Pb5Si3 (P-43m)

Pb5Si3 was built from Ge5Si3 (P-43m; itself made from Ge by substitution) by replacing Ge by Pb.

We optimised the atoms and lattice with plane-wave r2SCAN in VASP, keeping the symmetry. For comparison we relaxed it with PBEsol (Quantum ESPRESSO), the machine-learned potential PET-OMat-S and optB86b-vdW (VASP).

Computing times, on virtual CPUs of a shared Intel Xeon server
Method | k-points | One run
r2SCAN (VASP) | 7×7×7 | not given
r2SCAN (GPAW) | 7×7×7 | 7.7 min on 8 CPUs
PBEsol (Quantum ESPRESSO) | 7×7×7 | not given
optB86b-vdW (VASP) | 7×7×7 | not given
SCAN (GPAW) | 7×7×7 | 4.9 min on 4 CPUs
HSE06 (VASP) | 6×6×6 | not given
HSE03 (VASP) | 4×4×4 | not given
PET-OMat-S | n/a | under 1 s on 1 CPU
One run is the wall time to compute the 8-atom cell from scratch, at fixed geometry with those k-points, plus any analysis of its bands, orbitals and charges, which differs between methods. HSE06 (VASP) takes its exact exchange from every second k-point along each axis.

The density of states is a broadened average over interpolated bands, and can be 20% or more from the value at the Fermi level itself.

Property | r2SCAN | PBEsol | PET-OMat-S | optB86b-vdW
Formation energy (eV/atom) | 0.390 | 0.463 | 0.442 | 0.510
Volume per atom (Å³) | 32.70 | 32.36 | 33.92 | 33.54
Bulk modulus (GPa) | n/a | 41 | n/a | n/a
Density of states at E_F (states/eV per atom) | 0.13 | 0.17 | n/a | 0.18
Shear modulus (GPa) | n/a | 15 | n/a | n/a
Debye temperature from elasticity (K) | n/a | 152 | n/a | n/a
Highest phonon at Γ (cm⁻¹) | 288 | 284 | 266 | n/a

It has no band gap in r2SCAN, and the states at the Fermi level are mainly Pb p and Si p. It has none in HSE06 either.

At 0 K, r2SCAN finds no imaginary vibration at the zone centre, though PET-OMat-S finds a vibration that is very soft or unstable. In r2SCAN it is unstable against its elements.

The crystal is cubic (P-43m). Its primitive cell in POSCAR format:
Pb5Si3
1.0
6.3958 0 0
0 6.3958 0
0 0 6.3958
Si Pb
3 5
Direct
0.5 0 0.5
0.5 0.5 0
0 0.5 0.5
0.7376 0.2624 0.7376
0 0 0
0.2624 0.2624 0.2624
0.7376 0.7376 0.2624
0.2624 0.7376 0.7376